Relaxed structures: HfZrTi4N6

In HfZrTi4N6, every Ti atom was replaced by V, Nb or Mo. Each began in the structure of HfZrTi4N6, and the atoms and the lattice relaxed within its symmetry.

HfZrTi4N6 (C2/m), relaxed in r2SCAN (VASP):
{"group": "C2/m", "cell": {"a": 9.751, "b": 4.365, "c": 6.166, "beta": 108.45}, "sites": [["Hf", "2a", 0, 0, 0], ["N", "2b", 0, 0.5, 0], ["N", "2d", 0, 0.5, 0.5], ["N", "4i", 0.1717, 0, 0.332], ["N", "4i", 0.1721, 0, 0.8403], ["Ti", "4i", 0.1696, 0.5, 0.8331], ["Ti", "4i", 0.1719, 0.5, 0.3368], ["Zr", "2c", 0, 0, 0.5]]}

HfZrTi4N6 (C2/m), relaxed in PW91 (SIESTA):
{"group": "C2/m", "cell": {"a": 9.801, "b": 4.389, "c": 6.194, "beta": 108.46}, "sites": [["Hf", "2a", 0, 0, 0], ["N", "2b", 0, 0.5, 0], ["N", "2d", 0, 0.5, 0.5], ["N", "4i", 0.1724, 0, 0.3332], ["N", "4i", 0.1729, 0, 0.8399], ["Ti", "4i", 0.1694, 0.5, 0.8329], ["Ti", "4i", 0.1717, 0.5, 0.3368], ["Zr", "2c", 0, 0, 0.5]]}

HfZrV4N6 (C2/m), unstable to distortion according to a learned potential, relaxed in PW91 (SIESTA):
{"group": "C2/m", "cell": {"a": 9.734, "b": 4.305, "c": 6.072, "beta": 108.38}, "sites": [["Hf", "2a", 0, 0, 0], ["N", "2b", 0, 0.5, 0], ["N", "2d", 0, 0.5, 0.5], ["N", "4i", 0.1681, 0, 0.3333], ["N", "4i", 0.1791, 0, 0.8463], ["V", "4i", 0.1733, 0.5, 0.807], ["V", "4i", 0.1787, 0.5, 0.3513], ["Zr", "2c", 0, 0, 0.5]]}

HfZrNb4N6 (C2/m), unstable to distortion according to a learned potential, relaxed in PW91 (SIESTA):
{"group": "C2/m", "cell": {"a": 10.165, "b": 4.458, "c": 6.322, "beta": 108.08}, "sites": [["Hf", "2a", 0, 0, 0], ["N", "2b", 0, 0.5, 0], ["N", "2d", 0, 0.5, 0.5], ["N", "4i", 0.1563, 0, 0.3256], ["N", "4i", 0.1664, 0, 0.8373], ["Nb", "4i", 0.1769, 0.5, 0.8224], ["Nb", "4i", 0.1777, 0.5, 0.3514], ["Zr", "2c", 0, 0, 0.5]]}

HfZrMo4N6 (C2/m), unstable to distortion according to a learned potential, relaxed in r2SCAN (VASP):
{"group": "C2/m", "cell": {"a": 10.199, "b": 4.346, "c": 6.176, "beta": 107.66}, "sites": [["Hf", "2a", 0, 0, 0], ["Mo", "4i", 0.1905, 0.5, 0.8435], ["Mo", "4i", 0.1916, 0.5, 0.3472], ["N", "2b", 0, 0.5, 0], ["N", "2d", 0, 0.5, 0.5], ["N", "4i", 0.1559, 0, 0.3246], ["N", "4i", 0.1567, 0, 0.8321], ["Zr", "2c", 0, 0, 0.5]]}

HfZrMo4N6 (C2/m), unstable to distortion according to a learned potential, relaxed in PW91 (SIESTA):
{"group": "C2/m", "cell": {"a": 10.225, "b": 4.391, "c": 6.203, "beta": 107.71}, "sites": [["Hf", "2a", 0, 0, 0], ["Mo", "4i", 0.1897, 0.5, 0.8426], ["Mo", "4i", 0.1906, 0.5, 0.347], ["N", "2b", 0, 0.5, 0], ["N", "2d", 0, 0.5, 0.5], ["N", "4i", 0.1574, 0, 0.3263], ["N", "4i", 0.1584, 0, 0.832], ["Zr", "2c", 0, 0, 0.5]]}

HfZrMo4N6 (C2/m), held on the lattice of HfZrTi4N6, relaxed in PBEsol (Quantum ESPRESSO):
{"group": "C2/m", "cell": {"a": 9.671, "b": 4.338, "c": 6.113, "beta": 108.46}, "sites": [["Hf", "2a", 0, 0, 0], ["Mo", "4i", 0.1702, 0.5, 0.8184], ["Mo", "4i", 0.174, 0.5, 0.367], ["N", "2b", 0, 0.5, 0], ["N", "2d", 0, 0.5, 0.5], ["N", "4i", 0.1615, 0, 0.3239], ["N", "4i", 0.1782, 0, 0.8404], ["Zr", "2c", 0, 0, 0.5]]}

HfZrMo4N6 (C2/m), held on the lattice of HfZrTi4N6, relaxed in PW91 (SIESTA):
{"group": "C2/m", "cell": {"a": 9.799, "b": 4.39, "c": 6.195, "beta": 108.46}, "sites": [["Hf", "2a", 0, 0, 0], ["Mo", "4i", 0.1715, 0.5, 0.8155], ["Mo", "4i", 0.1751, 0.5, 0.3672], ["N", "2b", 0, 0.5, 0], ["N", "2d", 0, 0.5, 0.5], ["N", "4i", 0.1596, 0, 0.3236], ["N", "4i", 0.1767, 0, 0.8413], ["Zr", "2c", 0, 0, 0.5]]}
